Relaxed structures: MgZn4O5

One point defect at a time was put into MgZn4O5: O vacancy (next to 4 Zn); Mg-on-Zn antisite. The perfect cell has 40 atoms. Its lattice was held, and the atoms relaxed.

A neutral O vacancy (next to 4 Zn) in MgZn4O5 (I-4), 40-atom cell, relaxed in PBEsol:
{"group": "I-4", "cell": {"a": 10.176, "c": 9.104}, "sites": [["Mg", "8g", 0.2469, 0.7508, 0.6263], ["O", "2b", 0, 0, 0.5], ["O", "2c", 0, 0.5, 0.25], ["O", "2d", 0, 0.5, 0.75], ["O", "8g", 0.0969, 0.7012, 0.4997], ["O", "8g", 0.0975, 0.1976, 0.756], ["O", "8g", 0.1005, 0.1968, 0.2439], ["O", "8g", 0.1013, 0.7046, 0.9988], ["Zn", "8g", 0.0449, 0.866, 0.8894], ["Zn", "8g", 0.0492, 0.8511, 0.3717], ["Zn", "8g", 0.0493, 0.3501, 0.122], ["Zn", "8g", 0.053, 0.3486, 0.6268]]}

A neutral Mg-on-Zn antisite in MgZn4O5 (I-4), 40-atom cell, relaxed in PBEsol:
40
Lattice="0 -7.1955 4.5521 -7.1955 0 4.5521 -7.1955 0 -4.5521" pbc="T T T"
O -7.196 -0.001 -2.276
Mg -7.206 -3.594 -1.149
Zn -10.08 -2.151 -1.148
Zn -5.765 -0.726 -1.128
O -7.915 -5.031 -0.003
O -3.598 -3.595 0
O -6.469 -2.176 0.001
O -9.36 -0.721 0.003
O -2.166 -0.719 -0.001
Zn -6.478 -5.754 1.137
Zn -9.353 -4.312 1.141
Zn -12.229 -2.879 1.146
Mg -5.029 -2.881 1.146
Zn -7.91 -1.441 1.122
Zn -0.719 -1.435 1.125
Mg -10.794 0 1.142
O -10.066 -5.753 2.278
O -2.88 -5.76 2.279
O -12.957 -4.319 2.276
O -5.764 -4.311 2.278
O -8.624 -2.877 2.276
O -1.443 -2.873 2.269
O -11.514 -1.436 2.278
O -4.319 -1.431 2.267
O -7.196 -0.006 2.277
Zn -8.631 -6.479 3.424
Zn -1.437 -6.477 3.42
Zn -11.507 -5.031 3.406
Zn -4.328 -5.038 3.408
Mg -7.2 -3.607 3.424
Zn -10.07 -2.165 3.404
Zn -5.75 -0.716 3.423
O -3.598 -3.597 4.549
O -12.227 -6.47 4.555
O -5.032 -6.48 4.554
O -7.916 -5.04 4.56
O -6.473 -2.164 4.55
Mg -3.591 -7.185 5.696
Zn -6.474 -5.764 5.688
Zn -9.359 -4.32 5.693
